Ba2SrO3 (Cmcm)

This crystal was built from BaO (P63/mmc) by replacing 33.3% of the Ba by Sr in an ordered pattern.

How was it computed?
The geometry is from r2SCAN (our DFT code, 500 eV cutoff) under symmetry constraints. Single-point runs followed with G0W0@r2SCAN (VASP). Values from PBEsol (our DFT code) follow a separate relaxation.

Computing times, on virtual CPUs of a shared AMD EPYC server
Method | k-points | One run
r2SCAN (our DFT code) | 4×4×4 | 54 s on 1 CPU
PBEsol (our DFT code) | 4×4×4 | 46 s on 1 CPU
r2SCAN+D3(BJ) (our DFT code) | 4×4×4 | 25 s on 1 CPU
mBEEF (VASP) | 4×4×4 | not given
HSE06 (VASP) | 3×3×2 | not given
DD-r2SCANH (VASP) | 3×3×2 | not given
G0W0@r2SCAN (VASP) | 3×3×2 | not given
evGW0@PBEsol (VASP) | 2×2×2 | not given
One run is the wall time to compute the 12-atom cell from scratch, at fixed geometry with those k-points, plus any analysis of its bands, orbitals and charges, which differs between methods. One run of DD-r2SCANH (VASP) leaves out the run for its permittivity.

The G0W0@r2SCAN k-mesh misses a band edge, which was reached by a step of 0.26 eV along the r2SCAN bands.

What does the calculation predict?
Property | r2SCAN | G0W0@r2SCAN | PBEsol
Band gap (eV) | 3.05 | 3.92 | 2.57
Formation energy (eV/atom) | −2.777 | n/a | −2.627
Volume per atom (Å³) | 19.32 | n/a | 18.75
Mean static permittivity | 19.7 | n/a | 22.0

In r2SCAN the gap is indirect; the valence edge is mainly O p; the conduction edge is mainly Ba d and Sr d. The self-consistent evGW0@PBEsol in the program VASP gives a band gap of 4.08 eV. The hybrid DD-r2SCANH in the program VASP disagrees on the band gap, giving 4.97 eV.

What is known of its stability?
At 0 K, r2SCAN finds no imaginary vibration at the zone centre. Its r2SCAN energy of mixing from BaO and SrO in the P63/mmc structure is +17 meV/atom.

Where are the atoms?
The crystal is orthorhombic (Cmcm). Its primitive cell in extended XYZ format, in Å:
12
Lattice="5.5409 3.199 0 5.5737 -3.2559 0 0 0 -6.4647" pbc="T T T"
O 5.501 -3.129 0
O 3.778 -0.145 0
O 7.41 -0.038 0
O 5.501 -3.129 -3.232
O 3.778 -0.145 -3.232
O 7.41 -0.038 -3.232
Sr 5.54 -1.117 -4.849
Sr 3.739 -2.158 -1.616
Ba 9.269 -1.107 -4.849
Ba 1.873 -1.092 -4.849
Ba 7.406 -2.182 -1.616
Ba 5.551 1.031 -1.616